Orthorhombic La4GeP2 from first principles

The starting structure is a calculated one from the Alexandria database (agm006050621).

How was it computed?
We optimised the atoms and lattice with plane-wave r2SCAN in our DFT code, keeping the symmetry. We then ran the hybrid HSE06 (our DFT code) and the hybrid HSEsol (our DFT code) on the result. For comparison we relaxed it with PBEsol (our DFT code).

Computing times, on virtual CPUs of a shared AMD EPYC server
Method | k-points | One run
r2SCAN (our DFT code) | 9×9×3 | 2.4 min on 2 CPUs
r2SCAN (VASP) | 9×9×3 | not given
PBEsol (our DFT code) | 9×9×3 | 2.2 min on 1 CPU
r2SCAN+SOC (our DFT code) | 9×9×3 | 4.1 min on 6 CPUs
HSE06 (our DFT code) | 9×9×3 | 4.3 min on 16 CPUs
HSEsol (our DFT code) | 9×9×3 | 2.8 min on 16 CPUs
One run is the wall time to compute the 14-atom cell from scratch, at fixed geometry with those k-points, plus any analysis of its bands, orbitals and charges, which differs between methods.

The formation energy's elemental references include orthorhombic P. HSE06 tends to make a metal's bands too wide and its moments too large, so a GGA is often nearer to measurement. HSEsol tends to make a metal's bands too wide and its moments too large, so a GGA is often nearer to measurement. HSEsol is HSE06's screened hybrid on PBEsol in place of PBE. The density of states is a broadened average over interpolated bands, and can be 20% or more from the value at the Fermi level itself.

What does the calculation predict?
Formation energy (eV/atom): r2SCAN gives −1.341, PBEsol gives −1.151
Volume per atom (Å³): r2SCAN gives 30.13, PBEsol gives 28.79
Bulk modulus (GPa): PBEsol gives 61
Density of states within 0.4 eV of E_F (states/eV per atom): r2SCAN gives 0.65, HSE06 gives 0.55, PBEsol gives 0.69, HSEsol gives 0.55
Shear modulus (GPa): PBEsol gives 25
Debye temperature from elasticity (K): PBEsol gives 229
Highest phonon at Γ (cm⁻¹): PBEsol gives 277

It has no band gap in r2SCAN, and the states at the Fermi level are mainly La d. It has none in HSE06 or HSEsol either. The machine-learned potential PET-OMAD-S has no result, as it relaxes the parent to another structure.

What is known of its stability?
At 0 K, PBEsol finds no imaginary vibration at the zone centre.

Where are the atoms?
data_La4GeP2
_symmetry_space_group_name_H-M 'Cmcm'
_symmetry_Int_Tables_number 63
_cell_length_a 4.305
_cell_length_b 13.921
_cell_length_c 14.074
_cell_angle_alpha 90
_cell_angle_beta 90
_cell_angle_gamma 90
loop_
_atom_site_label
_atom_site_fract_x
_atom_site_fract_y
_atom_site_fract_z
P1 0 0.638 0.0615
Ge1 0 0.1057 0.75
La1 0 0 0
La2 0 0.547 0.25
La3 0 0.2736 0.1227